Relaxed structures: Ge3SSeTe

Films of Ge3SSeTe with (11-20) faces were cut to different thicknesses. Each has the bulk's composition, and bare surfaces. The in-plane lattice was held at the bulk's, and all atoms relaxed.

Ge3SSeTe (P3m1), relaxed in PBEsol (GPAW):
{"group": "P3m1", "cell": {"a": 3.964, "c": 9.643}, "sites": [["Ge", "1a", 0, 0, 0.6529], ["Ge", "1b", "1/3", "2/3", 0.0252], ["Ge", "1c", "2/3", "1/3", 0.324], ["S", "1a", 0, 0, 0.1728], ["Se", "1b", "1/3", "2/3", 0.487], ["Te", "1c", "2/3", "1/3", 0.838]]}

The (11-20) surface of Ge3SSeTe (P3m1), 4.0 Å film, relaxed in PBEsol (GPAW):
12
Lattice="9.6424 0 0 0 6.8659 0 0 0 14.9818" pbc="T T F"
Te 1.514 1.158 6.305
Se 4.876 3.486 6.574
Ge 6.515 1.024 6.663
Ge 9.571 3.478 6.687
Ge 3.317 5.632 6.851
S 7.955 5.819 6.873
Ge 3.317 2.199 8.131
S 7.955 2.386 8.109
Ge 9.571 0.045 8.295
Ge 6.515 4.457 8.319
Se 4.876 0.053 8.408
Te 1.514 4.591 8.677

The (11-20) surface of Ge3SSeTe (P3m1), 5.9 Å film, relaxed in PBEsol (GPAW):
18
Lattice="9.6424 0 0 0 6.8659 0 0 0 16.9636" pbc="T T F"
Te 1.67 1.057 6.42
Se 4.975 3.243 6.588
Ge 9.248 3.64 6.601
Ge 3.219 5.894 6.596
Ge 6.429 1.386 6.688
S 8.084 5.535 6.736
Ge 3.356 2.196 8.482
S 8.02 2.311 8.482
Te 1.61 4.494 8.482
Ge 6.487 4.523 8.482
Se 4.949 6.819 8.482
Ge 9.572 6.806 8.482
S 8.084 5.535 10.228
Ge 6.429 1.386 10.276
Se 4.975 3.243 10.375
Ge 9.248 3.64 10.363
Ge 3.219 5.894 10.367
Te 1.67 1.057 10.544

The (11-20) surface of Ge3SSeTe (P3m1), 7.9 Å film, relaxed in PBEsol (GPAW):
24
Lattice="9.6424 0 0 0 6.8659 0 0 0 18.9454" pbc="T T F"
Te 1.597 1.098 6.235
Se 5.008 3.369 6.503
Ge 3.292 5.788 6.646
Ge 6.466 1.257 6.723
Ge 9.334 3.546 6.705
S 8.006 5.608 6.69
Ge 9.494 0.077 8.134
Ge 3.282 2.28 8.099
S 8.037 2.238 8.337
Ge 6.451 4.599 8.274
Se 4.911 6.792 8.378
Te 1.618 4.544 8.464
Te 1.618 1.111 10.481
Se 4.911 3.359 10.567
S 8.037 5.671 10.608
Ge 6.451 1.166 10.671
Ge 9.494 3.509 10.811
Ge 3.282 5.713 10.846
Ge 9.334 0.113 12.241
Ge 6.466 4.69 12.223
S 8.006 2.175 12.255
Ge 3.292 2.355 12.3
Se 5.008 6.802 12.443
Te 1.597 4.531 12.711

The (11-20) surface of Ge3SSeTe (P3m1), 9.9 Å film, relaxed in PBEsol (GPAW):
30
Lattice="9.6424 0 0 0 6.8659 0 0 0 20.9272" pbc="T T F"
Te 1.622 1.074 6.342
Se 5.015 3.322 6.577
Ge 3.274 5.88 6.558
Ge 6.487 1.36 6.708
Ge 9.216 3.558 6.665
S 8.027 5.537 6.771
Ge 9.522 0.007 8.346
Ge 3.334 2.24 8.294
Te 1.622 4.525 8.385
Ge 6.464 4.555 8.442
Se 4.954 6.817 8.385
S 8.006 2.26 8.47
Te 1.647 1.094 10.464
Ge 6.384 1.298 10.464
Se 4.901 3.232 10.464
Ge 9.372 3.654 10.464
S 8.131 5.586 10.464
Ge 3.222 5.853 10.464
S 8.006 2.26 12.457
Te 1.622 4.525 12.543
Ge 6.464 4.555 12.485
Se 4.954 6.817 12.543
Ge 9.522 0.007 12.581
Ge 3.334 2.24 12.633
Ge 6.487 1.36 14.22
S 8.027 5.537 14.156
Ge 9.216 3.558 14.262
Se 5.015 3.322 14.35
Ge 3.274 5.88 14.369
Te 1.622 1.074 14.585
